Relaxed structures from a DFT study of Y on In's site in InAs (F-43m)

They can include metastable forms and reference structures, such as a clean host or a free molecule. Learned potentials proposed many of the starting structures, and made any amorphous part.

A periodic cell (As27In26Y), relaxed in r2SCAN+rVV10:
54
Lattice="9.1235 0 -9.1235 0 9.1235 -9.1235 9.1235 9.1235 0" pbc="T T T"
As 10.648 10.672 -16.726
As 13.663 13.665 -16.719
As 16.613 16.627 -16.61
In 9.121 6.058 -15.159
In 12.169 9.16 -15.202
As 10.649 7.615 -13.688
As 7.603 10.653 -13.682
As 13.681 10.666 -13.689
As 10.651 13.663 -13.711
As 16.719 13.672 -13.665
As 13.683 16.726 -13.684
In 9.128 3.059 -12.164
In 6.084 6.093 -12.159
In 12.172 6.101 -12.166
In 9.123 9.129 -12.165
In 15.196 9.162 -12.173
In 12.16 12.172 -12.157
As 10.761 16.625 -10.753
As 16.701 10.702 -10.664
As 10.651 4.576 -10.648
As 7.604 7.607 -10.641
As 13.692 7.615 -10.644
As 10.643 10.645 -10.642
As 4.569 10.657 -10.643
As 7.61 13.699 -10.638
As 13.701 13.672 -10.649
In 12.161 3.05 -9.123
In 6.078 3.06 -9.116
In 3.087 6.058 -9.12
In 9.124 6.085 -9.122
In 15.163 6.053 -9.115
In 6.082 9.13 -9.123
In 12.167 9.129 -9.119
In 9.128 12.172 -9.119
Y 9.101 18.098 -9.145
As 7.599 4.574 -7.596
As 4.561 7.614 -7.596
As 10.642 7.607 -7.604
As 7.606 10.646 -7.603
As 13.68 10.654 -7.601
As 10.642 13.699 -7.602
In 6.053 0.021 -6.05
In 9.124 3.045 -6.089
In 3.04 3.057 -6.081
In 6.084 6.1 -6.073
In 12.164 6.091 -6.083
In 9.128 9.129 -6.077
In 6.091 12.172 -6.086
As 4.564 4.569 -4.559
As 7.604 7.615 -4.552
As 10.645 10.653 -4.561
In 3.074 0.022 -3.065
In 9.135 6.051 -3.085
In 6.091 3.059 -3.035

A periodic cell (As27In26Y, charge +2), relaxed in r2SCAN+rVV10:
54
Lattice="9.1235 0 -9.1235 0 9.1235 -9.1235 9.1235 9.1235 0" pbc="T T T"
In 15.215 15.297 -18.046
As 9.663 9.714 -17.033
As 13.75 13.704 -16.631
As 16.976 17.005 -16.412
In 9.231 6.064 -15.025
As 10.622 13.421 -13.992
As 13.453 10.615 -13.949
As 16.714 13.68 -13.664
As 13.705 16.678 -13.709
As 10.69 7.636 -13.528
As 7.582 10.711 -13.509
In 9.384 15.036 -12.392
In 15.059 9.361 -12.331
In 12.127 12.136 -12.248
In 6.093 6.086 -12.137
In 9.118 9.143 -12.057
In 12.284 6.178 -12.04
In 6.17 12.363 -12.018
As 10.862 16.623 -10.83
As 16.676 10.731 -10.695
As 13.657 13.635 -10.739
As 10.619 4.622 -10.619
As 7.595 7.588 -10.601
As 4.663 10.623 -10.622
As 10.657 10.7 -10.603
As 13.817 7.757 -10.542
As 7.761 13.905 -10.519
In 3.151 6.055 -9.154
In 6.053 3.125 -9.149
In 9.122 6.128 -9.047
In 6.145 9.116 -9.034
In 12.198 9.242 -9.043
In 9.21 12.237 -9.028
As 7.575 4.595 -7.59
As 4.587 7.593 -7.582
As 10.665 7.658 -7.59
As 7.68 10.656 -7.574
As 13.734 10.739 -7.544
As 10.719 13.781 -7.546
In 8.943 2.732 -6.329
In 2.729 9.02 -6.34
In 12.118 6.094 -6.091
In 3.114 3.15 -6.029
In 6.133 6.152 -5.974
In 9.187 9.16 -6.012
In 6.135 12.101 -6.049
In 6.027 0.132 -5.918
As 10.717 10.716 -4.556
As 4.613 4.64 -4.457
As 7.685 7.663 -4.418
In 3.139 0.055 -3.124
In 0.035 3.061 -3.054
Y 8.288 8.139 -1.055
In 3.309 3.297 -0.249

A periodic cell (As64In63Y), relaxed in r2SCAN+rVV10:
128
Lattice="-12.1647 0 12.1647 0 12.1647 12.1647 -12.1647 12.1647 0" pbc="T T T"
In -6.075 6.074 0.007
In -6.082 3.041 3.043
In -9.125 6.084 3.041
In -3.042 6.084 3.043
In -6.083 9.124 3.042
In -12.161 15.218 3.054
As -4.563 4.564 4.563
As -7.604 7.603 4.561
As -10.645 10.642 4.56
As -13.688 13.684 4.561
In -6.083 0.003 6.083
In -9.123 3.041 6.083
In -3.043 3.041 6.082
In -12.158 6.074 6.09
In -6.082 6.086 6.083
In -0.007 6.071 6.073
In -15.205 9.123 6.09
In -9.124 9.125 6.081
In -3.04 9.126 6.085
In -12.164 12.165 6.081
In -6.084 12.157 6.081
In -9.126 15.202 6.085
As -7.602 4.564 7.602
As -10.643 7.604 7.603
As -4.561 7.604 7.604
As -13.683 10.647 7.604
As -7.603 10.642 7.604
As -16.726 13.685 7.603
As -10.646 13.683 7.606
As -13.689 16.725 7.603
In -6.082 3.042 9.122
In -15.203 6.084 9.127
In -9.122 6.085 9.123
In -3.04 6.085 9.125
In -18.24 9.123 9.125
In -12.164 9.124 9.124
In -6.08 9.126 9.125
In -15.206 12.166 9.124
In -9.123 12.164 9.124
In -12.166 15.207 9.123
In -6.087 15.203 9.125
In -9.123 18.237 9.123
As -10.642 4.562 10.642
As -13.682 7.604 10.646
As -7.603 7.604 10.643
As -16.725 10.647 10.647
As -10.644 10.645 10.645
As -4.559 10.643 10.646
As -19.767 13.684 10.641
As -13.685 13.685 10.644
As -7.606 13.684 10.647
As -16.726 16.725 10.64
As -10.646 16.724 10.646
As -13.684 19.77 10.645
In -12.165 6.08 12.165
In -6.091 6.072 12.157
In -15.206 9.124 12.166
In -9.123 9.124 12.165
In -18.249 12.165 12.166
In -12.165 12.165 12.165
In -6.081 12.165 12.165
In -21.274 15.219 12.168
In -15.206 15.207 12.164
In -9.123 15.207 12.167
In -12.164 18.249 12.165
In -15.243 21.25 12.175
Y -12.172 24.273 12.158
As -13.687 4.562 13.687
As -16.726 7.604 13.686
As -10.646 7.605 13.683
As -19.769 10.642 13.685
As -13.685 10.645 13.685
As -7.604 10.647 13.684
As -22.762 13.729 13.731
As -16.723 13.683 13.683
As -10.644 13.685 13.685
As -4.561 13.684 13.688
As -19.761 16.73 13.688
As -13.683 16.724 13.684
As -7.603 16.725 13.689
As -16.751 19.74 13.695
As -10.644 19.77 13.686
As -13.77 22.721 13.77
In -9.127 6.082 15.202
In -12.165 9.124 15.207
In -6.09 9.122 15.205
In -21.27 12.172 15.224
In -15.206 12.165 15.207
In -9.123 12.166 15.206
In -18.244 15.202 15.204
In -12.163 15.207 15.206
In -15.207 18.237 15.206
In -12.175 21.252 15.243
In -15.238 24.32 15.238
As -13.686 7.604 16.726
As -16.725 10.642 16.726
As -10.646 10.647 16.725
As -19.756 13.688 16.738
As -13.682 13.684 16.724
As -7.602 13.686 16.727
As -22.806 16.729 16.731
As -16.729 16.721 16.728
As -10.64 16.726 16.727
As -19.77 19.761 16.724
As -16.745 22.796 16.744
As -13.696 19.741 16.75
In -9.124 9.122 18.239
In -12.165 12.165 18.249
In -15.204 15.203 18.243
In -18.247 18.245 18.247
As -22.798 19.74 19.742
As -13.683 10.643 19.771
As -16.74 13.689 19.753
As -10.641 13.684 19.769
As -19.766 16.721 19.765
As -13.69 16.732 19.76
As -16.725 19.763 19.769
As -19.75 22.796 19.75
In -15.227 12.174 21.267
In -12.169 15.223 21.272
In -24.318 21.25 21.251
In -21.257 24.321 21.258
As -22.725 22.721 22.725
As -13.739 13.738 22.756
As -16.735 16.732 22.804
As -19.744 19.741 22.799
In -15.224 15.223 24.326
In -21.252 21.252 24.32

A periodic cell (As27In26Y), relaxed in HSE06:
54
Lattice="9.1235 0 -9.1235 0 9.1235 -9.1235 9.1235 9.1235 0" pbc="T T T"
As 10.647 10.667 -16.729
As 13.664 13.666 -16.724
As 16.627 16.638 -16.624
In 9.12 6.061 -15.165
In 12.164 9.158 -15.206
As 10.647 7.615 -13.689
As 7.603 10.653 -13.684
As 13.681 10.657 -13.689
As 10.646 13.664 -13.707
As 16.724 13.672 -13.668
As 13.684 16.728 -13.684
In 9.126 3.054 -12.16
In 6.086 6.09 -12.159
In 12.169 6.1 -12.163
In 9.123 9.13 -12.166
In 15.2 9.16 -12.17
In 12.162 12.17 -12.159
As 16.705 10.694 -10.661
As 10.748 16.638 -10.738
As 10.649 4.572 -10.646
As 7.604 7.609 -10.642
As 13.693 7.615 -10.643
As 10.643 10.647 -10.641
As 4.565 10.654 -10.643
As 7.609 13.7 -10.64
As 13.7 13.671 -10.644
In 12.157 3.044 -9.122
In 6.083 3.054 -9.118
In 3.081 6.061 -9.122
In 9.124 6.086 -9.122
In 15.168 6.057 -9.114
In 6.082 9.131 -9.122
In 12.169 9.13 -9.119
In 9.127 12.173 -9.12
Y 9.103 18.112 -9.143
As 7.601 4.572 -7.597
As 4.559 7.615 -7.598
As 10.643 7.609 -7.603
As 7.607 10.647 -7.602
As 13.684 10.654 -7.6
As 10.643 13.698 -7.601
In 6.059 0.016 -6.055
In 9.127 3.041 -6.092
In 3.041 3.056 -6.08
In 6.086 6.101 -6.077
In 12.162 6.088 -6.084
In 9.128 9.13 -6.076
In 6.088 12.17 -6.085
As 4.565 4.573 -4.559
As 7.604 7.615 -4.551
As 10.645 10.654 -4.559
In 3.067 0.017 -3.061
In 9.136 6.057 -3.079
In 6.089 3.056 -3.036

A periodic cell (As27In26Y, charge +2), relaxed in HSE06:
54
Lattice="9.1235 0 -9.1235 0 9.1235 -9.1235 9.1235 9.1235 0" pbc="T T T"
In 15.238 15.31 -18.1
As 9.687 9.691 -16.989
As 13.78 13.749 -16.635
As 17.009 17.021 -16.397
In 9.233 6.056 -15.034
As 10.621 13.43 -13.981
As 13.453 10.624 -13.949
As 16.718 13.684 -13.665
As 13.704 16.693 -13.698
As 10.679 7.621 -13.52
As 7.587 10.702 -13.508
In 9.364 15.05 -12.39
In 15.056 9.346 -12.344
In 12.134 12.145 -12.241
In 6.093 6.086 -12.135
In 12.273 6.163 -12.051
In 9.121 9.14 -12.047
In 6.163 12.34 -12.033
As 10.847 16.61 -10.824
As 16.642 10.739 -10.733
As 13.664 13.641 -10.722
As 10.614 4.622 -10.623
As 7.591 7.591 -10.59
As 13.806 7.757 -10.565
As 4.649 10.629 -10.621
As 10.665 10.698 -10.605
As 7.762 13.893 -10.541
In 6.053 3.105 -9.146
In 3.131 6.052 -9.149
In 9.118 6.122 -9.04
In 6.134 9.12 -9.03
In 12.195 9.226 -9.047
In 9.205 12.232 -9.04
As 7.583 4.57 -7.587
As 4.565 7.6 -7.583
As 10.66 7.658 -7.588
As 7.676 10.66 -7.578
As 13.734 10.721 -7.546
As 10.715 13.765 -7.546
In 8.95 2.724 -6.302
In 2.732 8.999 -6.294
In 12.119 6.107 -6.082
In 6.137 12.107 -6.054
In 3.112 3.132 -6.03
In 6.129 6.145 -5.997
In 9.177 9.159 -6.015
In 6.039 0.124 -5.921
As 10.708 10.709 -4.553
As 4.614 4.637 -4.468
As 7.672 7.659 -4.433
In 3.115 0.047 -3.108
In 0.026 3.054 -3.056
Y 8.336 8.211 -1.011
In 3.368 3.369 -0.286

A periodic cell (As27In26Y), relaxed in DD-RSH-CAM:
54
Lattice="9.1235 0 -9.1235 0 9.1235 -9.1235 9.1235 9.1235 0" pbc="T T T"
As 10.637 10.658 -16.738
As 13.663 13.665 -16.725
As 16.631 16.642 -16.628
In 9.121 6.063 -15.166
In 12.161 9.159 -15.209
As 10.648 7.616 -13.69
As 7.604 10.654 -13.683
As 13.681 10.657 -13.69
As 10.645 13.664 -13.708
As 16.725 13.671 -13.667
As 13.684 16.729 -13.684
In 9.126 3.052 -12.158
In 6.085 6.09 -12.159
In 12.169 6.101 -12.163
In 9.123 9.13 -12.166
In 15.202 9.162 -12.167
In 12.161 12.17 -12.159
As 16.714 10.687 -10.652
As 10.744 16.642 -10.734
As 10.649 4.573 -10.646
As 7.604 7.609 -10.642
As 13.695 7.616 -10.644
As 10.643 10.647 -10.641
As 4.566 10.655 -10.642
As 7.609 13.701 -10.639
As 13.701 13.671 -10.643
In 12.154 3.042 -9.122
In 6.086 3.052 -9.117
In 3.08 6.063 -9.121
In 9.124 6.086 -9.122
In 15.169 6.058 -9.115
In 6.082 9.131 -9.122
In 12.169 9.13 -9.12
In 9.127 12.173 -9.12
Y 9.102 18.107 -9.143
As 7.601 4.572 -7.597
As 4.558 7.616 -7.597
As 10.643 7.609 -7.603
As 7.607 10.647 -7.602
As 13.683 10.655 -7.6
As 10.642 13.7 -7.602
In 6.06 0.018 -6.057
In 9.127 3.038 -6.095
In 3.04 3.056 -6.08
In 6.085 6.101 -6.076
In 12.163 6.088 -6.084
In 9.128 9.13 -6.076
In 6.088 12.171 -6.085
As 4.564 4.573 -4.559
As 10.645 10.654 -4.559
As 7.604 7.616 -4.55
In 3.066 0.019 -3.06
In 9.136 6.058 -3.078
In 6.09 3.057 -3.035

A periodic cell (As27In26Y, charge +2), relaxed in DD-RSH-CAM:
54
Lattice="9.1235 0 -9.1235 0 9.1235 -9.1235 9.1235 9.1235 0" pbc="T T T"
In 15.229 15.306 -18.067
As 9.68 9.693 -17.044
As 13.763 13.726 -16.626
As 17.003 17.021 -16.415
In 9.232 6.064 -15.031
As 13.443 10.617 -13.96
As 10.616 13.413 -13.999
As 16.718 13.683 -13.665
As 13.705 16.688 -13.704
As 10.691 7.631 -13.524
As 7.588 10.714 -13.507
In 9.38 15.038 -12.393
In 15.053 9.358 -12.342
In 12.13 12.141 -12.248
In 6.092 6.085 -12.135
In 9.121 9.142 -12.053
In 12.282 6.171 -12.039
In 6.167 12.355 -12.017
As 10.844 16.623 -10.818
As 16.66 10.728 -10.713
As 13.66 13.637 -10.728
As 10.614 4.621 -10.619
As 7.593 7.591 -10.595
As 13.822 7.761 -10.553
As 4.653 10.624 -10.618
As 10.662 10.7 -10.605
As 7.765 13.911 -10.529
In 3.138 6.057 -9.15
In 6.057 3.111 -9.146
In 9.118 6.123 -9.041
In 6.138 9.117 -9.029
In 12.198 9.232 -9.047
In 9.206 12.237 -9.037
As 7.58 4.581 -7.581
As 4.573 7.598 -7.577
As 10.661 7.66 -7.59
As 7.68 10.659 -7.577
As 13.736 10.727 -7.545
As 10.716 13.775 -7.546
In 8.952 2.713 -6.331
In 2.721 9.013 -6.327
In 12.114 6.102 -6.083
In 3.114 3.14 -6.031
In 6.134 6.153 -5.979
In 9.179 9.157 -6.01
In 6.136 12.101 -6.049
In 6.041 0.127 -5.922
As 10.712 10.713 -4.555
As 4.614 4.638 -4.461
As 7.681 7.662 -4.412
In 3.122 0.051 -3.112
In 0.029 3.054 -3.053
Y 8.309 8.176 -1.035
In 3.329 3.325 -0.255
